Relaxed structures: MgZn2S2Se

In MgZn2S2Se, one Mg atom in 6 was replaced by Ca, Ag or In. All runs used one cell of 36 atoms, in which the atoms and the lattice relaxed.

MgZn2S2Se (Cm), relaxed in r2SCAN:
{"group": "Cm", "cell": {"a": 13.04, "b": 3.939, "c": 5.586, "beta": 115.17}, "sites": [["Mg", "2a", 0.327, 0, 0.3366], ["S", "2a", 0.1634, 0, 0.9036], ["S", "2a", 0.3328, 0.5, 0.5986], ["Se", "2a", 0.0047, 0.5, 0.2479], ["Zn", "2a", 0.0018, 0, 0.9857], ["Zn", "2a", 0.1704, 0.5, 0.6775]]}

MgZn2S2Se (Cm), relaxed in PBEsol:
{"group": "Cm", "cell": {"a": 12.974, "b": 3.918, "c": 5.566, "beta": 115.17}, "sites": [["Mg", "2a", 0.3266, 0, 0.3362], ["S", "2a", 0.1627, 0, 0.9015], ["S", "2a", 0.3329, 0.5, 0.601], ["Se", "2a", 0.0053, 0.5, 0.2478], ["Zn", "2a", 0.002, 0, 0.9858], ["Zn", "2a", 0.1704, 0.5, 0.6777]]}

Ca substituting for Mg in MgZn2S2Se (Cm), 1 in 6, relaxed in r2SCAN:
36
Lattice="4.1599 -5.9413 5.1015 -4.1599 -5.9413 -5.1015 4.7558 0 -10.2044" pbc="T T T"
S 1.8 -5.941 -13.263
Mg 1.261 -7.914 -11.922
Mg 1.261 -3.968 -11.922
Zn 4.7 -7.91 -10.102
Zn -1.803 -5.941 -10.093
Zn 4.7 -3.973 -10.102
S 2.396 -7.906 -9.732
S 2.396 -3.977 -9.732
Zn 1.788 -5.941 -8.561
S -0.51 -5.941 -8.151
S 5.987 -7.923 -8.135
S 5.987 -3.959 -8.135
Mg -1.098 -7.886 -6.82
Mg 5.432 -5.941 -6.823
Mg -1.098 -3.997 -6.82
Se 2.866 -9.935 -6.417
Se 2.896 -5.941 -6.368
Se 2.866 -1.947 -6.417
Zn 2.292 -7.957 -5.095
Zn 2.292 -3.925 -5.095
Zn 8.844 -5.941 -5.026
S -0.004 -7.927 -4.606
S 6.533 -5.941 -4.632
S -0.004 -3.956 -4.606
Zn 5.926 -7.947 -3.519
Zn -0.647 -5.941 -3.459
Zn 5.926 -3.936 -3.519
Zn -0.605 -9.87 -3.376
Zn -0.605 -2.013 -3.376
S 3.626 -8.09 -3.188
S 3.626 -3.792 -3.188
Ca 3.182 -5.941 -1.703
Se 0.43 -5.941 -1.252
Se 0.539 -9.883 -1.209
Se 0.539 -2 -1.209
S 4.269 -5.941 0.73

Ca substituting for Mg in MgZn2S2Se (Cm), 1 in 6, relaxed in PBEsol:
36
Lattice="4.1359 -5.9065 5.0804 -4.1359 -5.9065 -5.0804 4.7328 0 -10.1657" pbc="T T T"
S 1.798 -5.907 -13.221
Mg 1.26 -7.868 -11.872
Mg 1.26 -3.945 -11.872
Zn 4.679 -7.861 -10.066
Zn -1.796 -5.907 -10.055
Zn 4.679 -3.952 -10.066
S 2.391 -7.86 -9.684
S 2.391 -3.953 -9.684
Zn 1.783 -5.907 -8.529
S 5.96 -7.878 -8.117
S -0.5 -5.907 -8.134
S 5.96 -3.936 -8.117
Mg -1.087 -7.84 -6.792
Mg 5.408 -5.907 -6.795
Mg -1.087 -3.973 -6.792
Se 2.842 -9.876 -6.39
Se 2.842 -1.937 -6.39
Se 2.873 -5.907 -6.343
Zn 2.275 -7.908 -5.074
Zn 2.275 -3.905 -5.074
Zn 8.796 -5.907 -5.009
S -0.002 -7.879 -4.578
S 6.503 -5.907 -4.604
S -0.002 -3.934 -4.578
Zn 5.893 -7.898 -3.506
Zn 5.893 -3.915 -3.506
Zn -0.602 -9.812 -3.365
Zn -0.64 -5.907 -3.445
Zn -0.602 -2.001 -3.365
S 3.606 -8.035 -3.184
S 3.606 -3.778 -3.184
Ca 3.177 -5.907 -1.693
Se 0.435 -5.907 -1.251
Se 0.528 -9.825 -1.206
Se 0.528 -1.988 -1.206
S 4.244 -5.907 0.732

Ag substituting for Mg in MgZn2S2Se (Cm), 1 in 6, spin-polarized, relaxed in r2SCAN:
36
Lattice="4.1239 -5.8939 5.0874 -4.1239 -5.8939 -5.0874 4.7366 0 -10.1945" pbc="T T T"
S 1.848 -5.894 -13.234
Mg 1.28 -7.852 -11.897
Mg 1.28 -3.936 -11.897
Zn 4.694 -7.864 -10.096
Zn 4.694 -3.923 -10.096
S 2.389 -7.852 -9.707
S 2.389 -3.936 -9.707
Zn 1.749 -5.894 -8.552
S 5.954 -7.864 -8.135
S -0.547 -5.894 -8.146
S 5.954 -3.924 -8.135
Mg -1.066 -7.88 -6.812
Mg 5.408 -5.894 -6.813
Mg -1.066 -3.908 -6.812
Se 2.873 -9.843 -6.387
Se 2.881 -5.894 -6.378
Se 2.873 -1.945 -6.387
Zn 2.315 -7.87 -5.045
Zn 8.823 -5.894 -5.03
Zn 2.315 -3.918 -5.045
S 0.018 -7.864 -4.603
S 6.519 -5.894 -4.628
S 0.018 -3.924 -4.603
Zn 5.868 -7.847 -3.478
Zn -0.58 -5.894 -3.462
Zn 5.868 -3.941 -3.478
S 3.584 -7.895 -3.121
S 3.584 -3.893 -3.121
Ag 3.087 -5.894 -1.689
Se 0.535 -9.813 -1.245
Se 0.504 -5.894 -1.244
Se 0.535 -1.975 -1.245
Zn 6.403 -5.894 0.069
S 4.134 -5.894 0.573
Zn 3.523 -7.864 1.662
Zn 3.523 -3.924 1.662

Ag substituting for Mg in MgZn2S2Se (Cm), 1 in 6, spin-polarized, relaxed in PBEsol (doubtful):
36
Lattice="4.1041 -5.8398 5.0522 -4.1041 -5.8398 -5.0522 4.7504 0 -10.1536" pbc="T T T"
S 1.872 -5.84 -13.19
Mg 1.312 -7.784 -11.841
Mg 1.312 -3.896 -11.841
Zn 4.689 -7.775 -10.067
Zn 4.689 -3.905 -10.067
S 2.406 -7.782 -9.648
S 2.406 -3.897 -9.648
Zn 1.76 -5.84 -8.513
S 5.971 -7.789 -8.133
S -0.521 -5.84 -8.105
S 5.971 -3.891 -8.133
Mg -1.051 -7.821 -6.766
Mg 5.419 -5.84 -6.791
Mg -1.051 -3.859 -6.766
Se 2.884 -9.748 -6.35
Se 2.884 -1.932 -6.35
Se 2.887 -5.84 -6.349
Zn 2.319 -7.792 -5.007
Zn 8.808 -5.84 -5.029
Zn 2.319 -3.888 -5.007
S 0.038 -7.79 -4.566
S 6.524 -5.84 -4.605
S 0.038 -3.89 -4.566
Zn 5.866 -7.778 -3.468
Zn 5.866 -3.901 -3.468
Zn -0.581 -5.84 -3.425
S 3.6 -7.792 -3.105
S 3.6 -3.887 -3.105
Ag 3.055 -5.84 -1.693
Se 0.525 -9.721 -1.248
Se 0.511 -5.84 -1.25
Se 0.525 -1.959 -1.248
Zn 6.392 -5.84 0.064
S 4.136 -5.84 0.525
Zn 3.513 -7.78 1.627
Zn 3.513 -3.9 1.627

In substituting for Mg in MgZn2S2Se (Cm), 1 in 6, spin-polarized, relaxed in r2SCAN:
36
Lattice="4.1645 -5.9283 5.1136 -4.1645 -5.9283 -5.1136 4.7408 0 -10.2121" pbc="T T T"
S 1.788 -5.928 -13.277
Mg 1.251 -7.899 -11.932
Mg 1.251 -3.957 -11.932
Zn 4.689 -7.902 -10.103
Zn -1.813 -5.928 -10.12
Zn 4.689 -3.954 -10.103
S 2.38 -7.895 -9.738
S 2.38 -3.962 -9.738
Zn 1.77 -5.928 -8.573
S -0.526 -5.928 -8.161
S 5.976 -7.905 -8.141
S 5.976 -3.951 -8.141
Mg -1.107 -7.886 -6.831
Mg 5.427 -5.928 -6.822
Mg -1.107 -3.97 -6.831
Se 2.865 -9.91 -6.419
Se 2.891 -5.928 -6.387
Se 2.865 -1.946 -6.419
Zn 2.282 -7.93 -5.109
Zn 2.282 -3.927 -5.109
Zn 8.843 -5.928 -5.02
S -0.01 -7.91 -4.62
S 6.531 -5.928 -4.634
S -0.01 -3.947 -4.62
Zn 5.92 -7.91 -3.501
Zn -0.648 -5.928 -3.487
Zn 5.92 -3.947 -3.501
Zn -0.61 -9.842 -3.384
Zn -0.61 -2.014 -3.384
S 3.606 -8.031 -3.189
S 3.606 -3.826 -3.189
In 3.139 -5.928 -1.673
Se 0.435 -5.928 -1.266
Se 0.538 -9.86 -1.215
Se 0.538 -1.997 -1.215
S 4.276 -5.928 0.757
